Relaxed structures: HfO2

In strained HfO2, one Hf atom in 8 was replaced by Ti, La or Ta. All runs used one cell of 24 atoms, in which the atoms and the lattice normal to the strained plane relaxed.

HfO2 (P42/nmc), under +0.5% of biaxial strain in the (001) plane, relaxed in PBEsol (VASP):
{"group": "P4_2/nmc", "origin": 2, "cell": {"a": 3.57, "c": 5.12}, "sites": [["Hf", "2b", 0.25, 0.75, 0.75], ["O", "4d", 0.25, 0.25, 0.0483]]}

Ti substituting for Hf in HfO2 (P42/nmc), under +0.5% of biaxial strain in the (001) plane, 1 in 8, relaxed in PBEsol (VASP):
{"group": "I-4m2", "cell": {"a": 7.14, "c": 10.042}, "sites": [["Hf", "2c", 0, 0.5, 0.25], ["Hf", "4e", 0, 0, 0.252], ["Hf", "8g", 0.2478, 0.2478, 0.5], ["O", "8i", 0, 0.2132, 0.6074], ["O", "8i", 0, 0.2156, 0.1084], ["O", "8i", 0, 0.2736, 0.3642], ["O", "8i", 0, 0.2853, 0.8587], ["Ti", "2d", 0, 0.5, 0.75]]}

La substituting for Hf in HfO2 (P42/nmc), under +0.5% of biaxial strain in the (001) plane, 1 in 8, spin-polarized, relaxed in PBEsol (VASP):
{"group": "I-4m2", "cell": {"a": 7.14, "c": 10.524}, "sites": [["Hf", "2d", 0, 0.5, 0.75], ["Hf", "4e", 0, 0, 0.2559], ["Hf", "8g", 0.2465, 0.2465, 0], ["La", "2c", 0, 0.5, 0.25], ["O", "8i", 0, 0.217, 0.1326], ["O", "8i", 0, 0.2432, 0.6527], ["O", "8i", 0, 0.2464, 0.4035], ["O", "8i", 0, 0.2828, 0.9]]}

Ta substituting for Hf in HfO2 (P42/nmc), under +0.5% of biaxial strain in the (001) plane, 1 in 8, spin-polarized, relaxed in PBEsol (VASP):
{"group": "I-4m2", "cell": {"a": 7.14, "c": 10.174}, "sites": [["Hf", "2d", 0, 0.5, 0.75], ["Hf", "4e", 0, 0, 0.2508], ["Hf", "8g", 0.2494, 0.2494, 0.5], ["O", "8i", 0, 0.2359, 0.898], ["O", "8i", 0, 0.2362, 0.3965], ["O", "8i", 0, 0.2577, 0.6464], ["O", "8i", 0, 0.2586, 0.1491], ["Ta", "2c", 0, 0.5, 0.25]]}
